Crystal record: In2SbP (P4mm)

This crystal was derived from In2SbBi (P4mm; itself made from InBi by substitution) by replacing Bi by P.

Method
VASP relaxed the cell in PBE+D3(BJ), with PBE PAW potentials (P, In_d, Sb), a 450 eV cutoff, Gaussian smearing of 0.1 eV. A copy was also relaxed with r2SCAN+rVV10 (VASP).

Computing times, on virtual CPUs of a shared server
Method | k-points | One run
PBE+D3(BJ) (VASP) | 7×7×7 | 26 s on 1 CPU
r2SCAN+rVV10 (VASP) | 7×7×7 | 2.8 min on 2 CPUs
One run is the wall time to compute the 4-atom cell from scratch, at fixed geometry with those k-points, plus any analysis of its bands, orbitals and charges, which differs between methods.

The density of states is a broadened average over interpolated bands, and can be 20% or more from the value at the Fermi level itself. The orbitals' densities at the program's own Fermi level add up to more than the PBE+D3(BJ) density of states. Two such values in three are over 10% too low, and some by half. PBE+D3(BJ): This metal's shear constants change too much with the k-mesh or smearing to give. The formation energy's elemental references include orthorhombic P. The Fermi velocity is from interpolated bands, which at times puts it 10 to 20% too low.

Structure
The crystal is tetragonal (P4mm). Its primitive cell in POSCAR format:
In2SbP
1.0
4.6457 0 0
0 -4.6457 0
0 0 -4.5732
In Sb P
2 1 1
Direct
0.5 0 0.9781
0 0.5 0.9781
0 0 0.381
0.5 0.5 0.6627

Properties
Method | Formation energy (eV/atom) | Volume per atom (Å³) | Density of states at E_F (states/eV per atom) | Mean Fermi velocity (10⁵ m/s)
PBE+D3(BJ) | 0.098 | 24.68 | 0.21 | 5.0
r2SCAN+rVV10 | 0.046 | 25.68 | 0.20 | 4.8

It has no band gap in PBE+D3(BJ), and the states at the Fermi level are mainly Sb p, P p and In p. With 10×10×10 k-points in place of 7×7×7, PBE+D3(BJ) gives a density of states at E_F of 0.29 states/eV per atom.

Stability
In PBE+D3(BJ) it is unstable against its elements.